Relaxed structures: SrLa2Ag

Films of SrLa2Ag with (110) faces were cut to different thicknesses. Each has the bulk's composition, and bare surfaces. Indices refer to the conventional cell of the ordered crystal (P4mm). The in-plane lattice was held at the bulk's, and all atoms relaxed.

SrLa2Ag (P4mm), relaxed in PBEsol:
{"group": "P4mm", "cell": {"a": 3.776, "c": 9.174}, "sites": [["Ag", "1b", 0.5, 0.5, 0.7816], ["La", "1a", 0, 0, 0.5916], ["La", "1b", 0.5, 0.5, 0.3336], ["Sr", "1a", 0, 0, 0.0003]]}

SrLa2Ag (P4mm), relaxed in r2SCAN+D3(BJ)-ATM+SOC:
{"group": "P4mm", "cell": {"a": 3.822, "c": 9.384}, "sites": [["Ag", "1b", 0.5, 0.5, 0.7828], ["La", "1a", 0, 0, 0.5936], ["La", "1b", 0.5, 0.5, 0.3335], ["Sr", "1a", 0, 0, 0.9972]]}

The (110) surface of SrLa2Ag (P4mm), 5.3 Å film, relaxed in r2SCAN:
8
Lattice="9.4582 0 0 0 5.4492 0 0 0 15.6599" pbc="T T F"
Sr 9.435 2.725 6.274
La 3.804 2.725 6.41
Ag 2.011 0 6.832
La 6.438 0 6.915
La 6.438 2.725 8.745
Ag 2.011 2.725 8.828
La 3.804 0 9.25
Sr 9.435 0 9.386

The (110) surface of SrLa2Ag (P4mm), 5.3 Å film, relaxed in PBEsol:
8
Lattice="9.1744 0 0 0 5.3384 0 0 0 15.6599" pbc="T T F"
Sr 9.115 2.669 6.266
La 3.728 2.669 6.388
Ag 1.968 0 6.882
La 6.227 0 6.929
La 6.227 2.669 8.731
Ag 1.968 2.669 8.777
La 3.728 0 9.272
Sr 9.115 0 9.394

The (110) surface of SrLa2Ag (P4mm), 5.3 Å film, relaxed in r2SCAN+D3(BJ)-ATM+SOC:
8
Lattice="9.3817 0 0 0 5.4052 0 0 0 15.6599" pbc="T T F"
Sr 9.349 2.703 6.252
La 3.783 2.703 6.397
Ag 1.984 0 6.852
La 6.396 0 6.916
La 6.396 2.703 8.744
Ag 1.984 2.703 8.808
La 3.783 0 9.263
Sr 9.349 0 9.408

The (110) surface of SrLa2Ag (P4mm), 8.0 Å film, relaxed in r2SCAN:
12
Lattice="9.4582 0 0 0 5.4492 0 0 0 18.3198" pbc="T T F"
Sr 9.399 2.725 6.247
Ag 2.058 0 6.513
La 3.789 2.725 6.554
La 6.387 0 6.997
Sr 0.167 0 9.16
La 3.855 0 9.16
Ag 2.065 2.725 9.16
La 6.251 2.725 9.16
La 6.387 0 11.323
Ag 2.058 0 11.807
La 3.789 2.725 11.766
Sr 9.399 2.725 12.073

The (110) surface of SrLa2Ag (P4mm), 8.0 Å film, relaxed in PBEsol:
12
Lattice="9.1744 0 0 0 5.3384 0 0 0 18.3198" pbc="T T F"
Sr 9.106 2.669 6.267
Ag 2.017 0 6.576
La 3.718 2.669 6.57
La 6.154 0 6.983
Sr 0.092 0 9.16
La 3.757 0 9.16
Ag 1.989 2.669 9.16
La 6.108 2.669 9.16
La 6.154 0 11.337
Ag 2.017 0 11.744
La 3.718 2.669 11.75
Sr 9.106 2.669 12.053

The (110) surface of SrLa2Ag (P4mm), 8.0 Å film, relaxed in r2SCAN+D3(BJ)-ATM+SOC:
12
Lattice="9.3817 0 0 0 5.4052 0 0 0 18.3198" pbc="T T F"
Sr 9.319 2.703 6.231
Ag 2.032 0 6.529
La 3.767 2.703 6.546
La 6.339 0 6.985
Sr 0.149 0 9.16
La 3.83 0 9.16
Ag 2.04 2.703 9.16
La 6.222 2.703 9.16
La 6.339 0 11.334
Ag 2.032 0 11.79
La 3.767 2.703 11.773
Sr 9.319 2.703 12.089

The (110) surface of SrLa2Ag (P4mm), 10.6 Å film, relaxed in r2SCAN:
16
Lattice="9.4582 0 0 0 5.4492 0 0 0 20.9797" pbc="T T F"
Sr 9.379 2.725 6.222
La 3.817 2.725 6.449
Ag 2.131 0 6.591
La 6.346 0 7.04
Ag 1.986 2.725 8.938
Sr 0.104 0 9.131
La 6.344 2.725 9.155
La 3.81 0 9.262
La 3.81 2.725 11.718
La 6.344 0 11.825
Sr 0.104 2.725 11.849
Ag 1.986 0 12.042
La 6.346 2.725 13.94
Ag 2.131 2.725 14.388
La 3.817 0 14.53
Sr 9.379 0 14.758

The (110) surface of SrLa2Ag (P4mm), 10.6 Å film, relaxed in PBEsol:
16
Lattice="9.1744 0 0 0 5.3384 0 0 0 20.9797" pbc="T T F"
Sr 9.071 2.669 6.273
La 3.734 2.669 6.48
Ag 2.081 0 6.683
La 6.132 0 7.075
Ag 1.935 2.669 8.935
La 6.164 2.669 9.144
Sr 0.053 0 9.162
La 3.729 0 9.303
La 3.729 2.669 11.677
La 6.164 0 11.835
Sr 0.053 2.669 11.818
Ag 1.935 0 12.044
La 6.132 2.669 13.905
Ag 2.081 2.669 14.297
La 3.734 0 14.5
Sr 9.071 0 14.707

The (110) surface of SrLa2Ag (P4mm), 10.6 Å film, relaxed in r2SCAN+D3(BJ)-ATM+SOC:
16
Lattice="9.3817 0 0 0 5.4052 0 0 0 20.9797" pbc="T T F"
Sr 9.29 2.703 6.223
La 3.795 2.703 6.438
Ag 2.103 0 6.62
La 6.299 0 7.067
Ag 1.969 2.703 8.927
Sr 0.098 0 9.146
La 6.305 2.703 9.154
La 3.786 0 9.275
La 3.786 2.703 11.704
La 6.305 0 11.825
Sr 0.098 2.703 11.834
Ag 1.969 0 12.053
La 6.299 2.703 13.913
Ag 2.103 2.703 14.36
La 3.795 0 14.542
Sr 9.29 0 14.757
